Relaxed structures: ZrTiVN3

The Ti and V atoms of ZrTiVN3 were arranged in different patterns on the sites that they share. All patterns used one cell of 12 atoms with 4 of these sites, and the atoms and the lattice relaxed.

ZrTiVN3 (P-3m1), P-3m1 order with 33% unlike pairs, relaxed in r2SCAN (VASP):
{"group": "P-3m1", "cell": {"a": 3.066, "c": 14.852}, "sites": [["N", "2c", 0, 0, 0.2537], ["N", "2d", "1/3", "2/3", 0.0945], ["N", "2d", "1/3", "2/3", 0.5908], ["Ti", "2d", "1/3", "2/3", 0.8244], ["V", "2d", "1/3", "2/3", 0.3316], ["Zr", "1a", 0, 0, 0], ["Zr", "1b", 0, 0, 0.5]]}

ZrTiVN3 (P-3m1), P-3m1 order with 33% unlike pairs, relaxed in PBEsol (GPAW):
{"group": "P-3m1", "cell": {"a": 3.043, "c": 14.736}, "sites": [["N", "2c", 0, 0, 0.254], ["N", "2d", "1/3", "2/3", 0.0942], ["N", "2d", "1/3", "2/3", 0.5911], ["Ti", "2d", "1/3", "2/3", 0.8249], ["V", "2d", "1/3", "2/3", 0.3316], ["Zr", "1a", 0, 0, 0], ["Zr", "1b", 0, 0, 0.5]]}

ZrTiVN3 (P-3m1), P-3m1 order with 0% unlike pairs, relaxed in r2SCAN (VASP):
{"group": "P-3m1", "cell": {"a": 3.065, "c": 14.859}, "sites": [["N", "1a", 0, 0, 0], ["N", "1b", 0, 0, 0.5], ["N", "2d", "1/3", "2/3", 0.3477], ["N", "2d", "1/3", "2/3", 0.8377], ["Ti", "2d", "1/3", "2/3", 0.0801], ["V", "2d", "1/3", "2/3", 0.5778], ["Zr", "2c", 0, 0, 0.256]]}

ZrTiVN3 (P-3m1), P-3m1 order with 0% unlike pairs, relaxed in PBEsol (GPAW):
{"group": "P-3m1", "cell": {"a": 3.042, "c": 14.748}, "sites": [["N", "1a", 0, 0, 0], ["N", "1b", 0, 0, 0.5], ["N", "2d", "1/3", "2/3", 0.3477], ["N", "2d", "1/3", "2/3", 0.8376], ["Ti", "2d", "1/3", "2/3", 0.0803], ["V", "2d", "1/3", "2/3", 0.578], ["Zr", "2c", 0, 0, 0.2556]]}
